Relaxed structures: TaNb2N3

Hydrostatic pressure was applied to TaNb2N3. The atoms and the lattice relaxed at each pressure.

TaNb2N3 (P-3m1), unstable to distortion according to a learned potential, relaxed in r2SCAN (VASP):
{"group": "P-3m1", "cell": {"a": 3.123, "c": 7.622}, "sites": [["N", "1b", 0, 0, 0.5], ["N", "2d", "1/3", "2/3", 0.1596], ["Nb", "2d", "1/3", "2/3", 0.6686], ["Ta", "1a", 0, 0, 0]]}

TaNb2N3 (P-3m1), at 2.5 GPa, relaxed in r2SCAN (VASP):
{"group": "P-3m1", "cell": {"a": 3.115, "c": 7.601}, "sites": [["N", "1b", 0, 0, 0.5], ["N", "2d", "1/3", "2/3", 0.1599], ["Nb", "2d", "1/3", "2/3", 0.6684], ["Ta", "1a", 0, 0, 0]]}

TaNb2N3 (P-3m1), at 2.5 GPa, relaxed in PBE (VASP):
{"group": "P-3m1", "cell": {"a": 3.123, "c": 7.613}, "sites": [["N", "1b", 0, 0, 0.5], ["N", "2d", "1/3", "2/3", 0.1616], ["Nb", "2d", "1/3", "2/3", 0.6675], ["Ta", "1a", 0, 0, 0]]}

TaNb2N3 (P-3m1), at 5 GPa, relaxed in r2SCAN (VASP):
{"group": "P-3m1", "cell": {"a": 3.108, "c": 7.582}, "sites": [["N", "1b", 0, 0, 0.5], ["N", "2d", "1/3", "2/3", 0.1602], ["Nb", "2d", "1/3", "2/3", 0.6683], ["Ta", "1a", 0, 0, 0]]}

TaNb2N3 (P-3m1), at 5 GPa, relaxed in PBE (VASP):
{"group": "P-3m1", "cell": {"a": 3.115, "c": 7.593}, "sites": [["N", "1b", 0, 0, 0.5], ["N", "2d", "1/3", "2/3", 0.1618], ["Nb", "2d", "1/3", "2/3", 0.6675], ["Ta", "1a", 0, 0, 0]]}

TaNb2N3 (P-3m1), at 7.5 GPa, relaxed in r2SCAN (VASP):
{"group": "P-3m1", "cell": {"a": 3.101, "c": 7.562}, "sites": [["N", "1b", 0, 0, 0.5], ["N", "2d", "1/3", "2/3", 0.1604], ["Nb", "2d", "1/3", "2/3", 0.6682], ["Ta", "1a", 0, 0, 0]]}

TaNb2N3 (P-3m1), at 7.5 GPa, relaxed in PBE (VASP):
{"group": "P-3m1", "cell": {"a": 3.107, "c": 7.574}, "sites": [["N", "1b", 0, 0, 0.5], ["N", "2d", "1/3", "2/3", 0.162], ["Nb", "2d", "1/3", "2/3", 0.6674], ["Ta", "1a", 0, 0, 0]]}

TaNb2N3 (P-3m1), at 10 GPa, relaxed in r2SCAN (VASP):
{"group": "P-3m1", "cell": {"a": 3.094, "c": 7.544}, "sites": [["N", "1b", 0, 0, 0.5], ["N", "2d", "1/3", "2/3", 0.1606], ["Nb", "2d", "1/3", "2/3", 0.6681], ["Ta", "1a", 0, 0, 0]]}

TaNb2N3 (P-3m1), at 10 GPa, relaxed in PBE (VASP):
{"group": "P-3m1", "cell": {"a": 3.1, "c": 7.555}, "sites": [["N", "1b", 0, 0, 0.5], ["N", "2d", "1/3", "2/3", 0.1622], ["Nb", "2d", "1/3", "2/3", 0.6673], ["Ta", "1a", 0, 0, 0]]}
